Relaxed structures: Sc5RhGa4

Films of Sc5RhGa4 with (110) faces were cut to different thicknesses. Each has the bulk's composition, and bare surfaces. The in-plane lattice was held at the bulk's, and all atoms relaxed.

The (110) surface of Sc5RhGa4 (P4/mmm), 4.7 Å film, relaxed in r2SCAN:
20
Lattice="16.4857 0 0 0 4.7046 0 0 0 15.3325" pbc="T T F"
Sc 0 2.352 6.348
Sc 3.289 2.352 6.293
Sc 13.197 2.352 6.293
Ga 1.666 0 6.543
Ga 14.82 0 6.543
Sc 6.699 2.352 6.502
Sc 9.786 2.352 6.502
Ga 4.939 0 6.558
Ga 11.546 0 6.558
Rh 8.243 0 6.747
Rh 8.243 2.352 8.586
Sc 6.699 0 8.83
Sc 9.786 0 8.83
Ga 1.666 2.352 8.789
Ga 4.939 2.352 8.775
Ga 11.546 2.352 8.775
Ga 14.82 2.352 8.789
Sc 0 0 8.984
Sc 3.289 0 9.039
Sc 13.197 0 9.039

The (110) surface of Sc5RhGa4 (P4/mmm), 4.7 Å film, relaxed in PBEsol:
20
Lattice="16.3224 0 0 0 4.6649 0 0 0 15.3325" pbc="T T F"
Sc 3.258 2.332 6.274
Sc 13.064 2.332 6.274
Sc 0 2.332 6.356
Sc 6.631 2.332 6.505
Sc 9.691 2.332 6.505
Ga 1.667 0 6.591
Ga 4.867 0 6.597
Ga 11.455 0 6.597
Ga 14.655 0 6.591
Rh 8.161 0 6.76
Rh 8.161 2.332 8.572
Ga 1.667 2.332 8.741
Ga 4.867 2.332 8.735
Ga 11.455 2.332 8.735
Ga 14.655 2.332 8.741
Sc 6.631 0 8.827
Sc 9.691 0 8.827
Sc 0 0 8.976
Sc 3.258 0 9.059
Sc 13.064 0 9.059

The (110) surface of Sc5RhGa4 (P4/mmm), 7.0 Å film, relaxed in r2SCAN:
30
Lattice="16.4857 0 0 0 4.7046 0 0 0 17.6649" pbc="T T F"
Ga 1.66 0 6.37
Ga 5.054 0 6.366
Ga 11.432 0 6.366
Ga 14.825 0 6.37
Sc 0 2.352 6.39
Sc 3.346 2.352 6.476
Sc 6.705 2.352 6.471
Sc 9.78 2.352 6.471
Sc 13.14 2.352 6.476
Rh 8.243 0 6.705
Sc 0 0 8.832
Sc 3.385 0 8.832
Sc 6.734 0 8.832
Sc 9.752 0 8.832
Sc 13.101 0 8.832
Ga 1.664 2.352 8.832
Ga 5.087 2.352 8.832
Rh 8.243 2.352 8.832
Ga 11.398 2.352 8.832
Ga 14.822 2.352 8.832
Rh 8.243 0 10.96
Sc 3.346 2.352 11.189
Sc 6.705 2.352 11.194
Sc 9.78 2.352 11.194
Sc 13.14 2.352 11.189
Ga 1.66 0 11.295
Ga 5.054 0 11.299
Ga 11.432 0 11.299
Ga 14.825 0 11.295
Sc 0 2.352 11.275

The (110) surface of Sc5RhGa4 (P4/mmm), 7.0 Å film, relaxed in PBEsol:
30
Lattice="16.3224 0 0 0 4.6649 0 0 0 17.6649" pbc="T T F"
Ga 1.648 0 6.416
Ga 4.998 0 6.403
Ga 11.324 0 6.403
Ga 14.674 0 6.416
Sc 0 2.332 6.428
Sc 3.323 2.332 6.511
Sc 6.651 2.332 6.483
Sc 9.672 2.332 6.483
Sc 12.999 2.332 6.511
Rh 8.161 0 6.716
Sc 0 0 8.832
Sc 3.353 0 8.832
Sc 6.661 0 8.832
Sc 9.661 0 8.832
Sc 12.97 0 8.832
Ga 1.65 2.332 8.832
Ga 5.047 2.332 8.832
Rh 8.161 2.332 8.832
Ga 11.275 2.332 8.832
Ga 14.673 2.332 8.832
Rh 8.161 0 10.948
Ga 1.648 0 11.249
Ga 14.674 0 11.249
Sc 0 2.332 11.237
Sc 3.323 2.332 11.154
Sc 6.651 2.332 11.182
Sc 9.672 2.332 11.182
Sc 12.999 2.332 11.154
Ga 4.998 0 11.262
Ga 11.324 0 11.262
